Relaxed structures: Bi2Pd

In Bi2Pd, one Bi atom in 16 was replaced by Mg or Sb. All runs used one cell of 24 atoms, in which the atoms and the lattice relaxed.

Bi2Pd (Fm-3m), relaxed in HSE06:
{"group": "Fm-3m", "cell": {"a": 6.782}, "sites": [["Bi", "8c", 0.25, 0.25, 0.25], ["Pd", "4a", 0, 0, 0]]}

Mg substituting for Bi in Bi2Pd (Fm-3m), 1 in 16, relaxed in r2SCAN:
{"group": "F-43m", "cell": {"a": 13.541}, "sites": [["Bi", "4b", 0, 0, 0.5], ["Bi", "4c", 0.25, 0.25, 0.25], ["Bi", "4d", 0.25, 0.25, 0.75], ["Bi", "24f", 0, 0, 0.244], ["Bi", "24g", 0.0001, 0.25, 0.25], ["Mg", "4a", 0, 0, 0], ["Pd", "16e", 0.1232, 0.1232, 0.1232], ["Pd", "16e", 0.1254, 0.1254, 0.6254]]}

Mg substituting for Bi in Bi2Pd (Fm-3m), 1 in 16, relaxed in PBEsol:
{"group": "F-43m", "cell": {"a": 13.428}, "sites": [["Bi", "4b", 0, 0, 0.5], ["Bi", "4c", 0.25, 0.25, 0.25], ["Bi", "4d", 0.25, 0.25, 0.75], ["Bi", "24f", 0, 0, 0.2447], ["Bi", "24g", 0.0001, 0.25, 0.75], ["Mg", "4a", 0, 0, 0], ["Pd", "16e", 0.1239, 0.1239, 0.1239], ["Pd", "16e", 0.1252, 0.1252, 0.6252]]}

Mg substituting for Bi in Bi2Pd (Fm-3m), 1 in 16, relaxed in HSE06:
{"group": "F-43m", "cell": {"a": 13.496}, "sites": [["Bi", "4b", 0, 0, 0.5], ["Bi", "4c", 0.25, 0.25, 0.25], ["Bi", "4d", 0.25, 0.25, 0.75], ["Bi", "24f", 0, 0, 0.2449], ["Bi", "24g", 0, 0.25, 0.25], ["Mg", "4a", 0, 0, 0], ["Pd", "16e", 0.1235, 0.1235, 0.1235], ["Pd", "16e", 0.1254, 0.1254, 0.6254]]}

Sb substituting for Bi in Bi2Pd (Fm-3m), 1 in 16, relaxed in r2SCAN:
{"group": "F-43m", "cell": {"a": 13.587}, "sites": [["Bi", "4b", 0, 0, 0.5], ["Bi", "4c", 0.25, 0.25, 0.25], ["Bi", "4d", 0.25, 0.25, 0.75], ["Bi", "24f", 0, 0, 0.2494], ["Bi", "24g", 0.0002, 0.25, 0.25], ["Pd", "16e", 0.1219, 0.1219, 0.1219], ["Pd", "16e", 0.1247, 0.1247, 0.6247], ["Sb", "4a", 0, 0, 0]]}

Sb substituting for Bi in Bi2Pd (Fm-3m), 1 in 16, relaxed in PBEsol:
{"group": "F-43m", "cell": {"a": 13.468}, "sites": [["Bi", "4b", 0, 0, 0.5], ["Bi", "4c", 0.25, 0.25, 0.25], ["Bi", "4d", 0.25, 0.25, 0.75], ["Bi", "24f", 0, 0, 0.2494], ["Bi", "24g", 0.0003, 0.25, 0.25], ["Pd", "16e", 0.1222, 0.1222, 0.1222], ["Pd", "16e", 0.1247, 0.1247, 0.6247], ["Sb", "4a", 0, 0, 0]]}

Sb substituting for Bi in Bi2Pd (Fm-3m), 1 in 16, relaxed in HSE06:
{"group": "F-43m", "cell": {"a": 13.537}, "sites": [["Bi", "4b", 0, 0, 0.5], ["Bi", "4c", 0.25, 0.25, 0.25], ["Bi", "4d", 0.25, 0.25, 0.75], ["Bi", "24f", 0, 0, 0.2493], ["Bi", "24g", 0.0002, 0.25, 0.25], ["Pd", "16e", 0.122, 0.122, 0.122], ["Pd", "16e", 0.1246, 0.1246, 0.6246], ["Sb", "4a", 0, 0, 0]]}
